Relaxed structures: Bi2Se2Te

Sheets with different numbers of (0001) layers were taken from layered Bi2Se2Te, stacked as in the bulk. Each sheet stands free in vacuum, and its atoms and in-plane lattice relaxed.

A sheet of Bi2Se2Te (R-3m), 1 layer, relaxed in r2SCAN+D3(BJ):
5
Lattice="4.2174 0 0 -2.1087 3.6524 0 0 0 20.2285" pbc="T T F"
Se 2.109 1.217 6.477
Bi 0 2.435 7.983
Te 0 0 10.114
Bi 2.109 1.217 12.245
Se 0 2.435 13.752

A sheet of Bi2Se2Te (R-3m), 2 layers, relaxed in r2SCAN+D3(BJ):
10
Lattice="4.2255 0 0 -2.1128 3.6594 0 0 0 29.8681" pbc="T T F"
Se 2.113 1.22 6.324
Bi 0 2.44 7.825
Te 0 0 9.954
Bi 2.113 1.22 12.075
Se 0 2.44 13.581
Se 0 0 16.287
Bi 2.113 1.22 17.793
Te 0 2.44 19.914
Bi 0 0 22.043
Se 2.113 1.22 23.544

A sheet of Bi2Se2Te (R-3m), 3 layers, relaxed in r2SCAN+D3(BJ):
15
Lattice="4.2285 0 0 -2.1143 3.662 0 0 0 39.5077" pbc="T T F"
Se 2.114 1.221 6.175
Bi 0 2.441 7.674
Te 0 0 9.801
Bi 2.114 1.221 11.922
Se 0 2.441 13.426
Se 0 0 16.131
Bi 2.114 1.221 17.633
Te 0 2.441 19.754
Bi 0 0 21.875
Se 2.114 1.221 23.377
Se 0 2.441 26.082
Bi 0 0 27.586
Te 2.114 1.221 29.706
Bi 0 2.441 31.834
Se 0 0 33.333
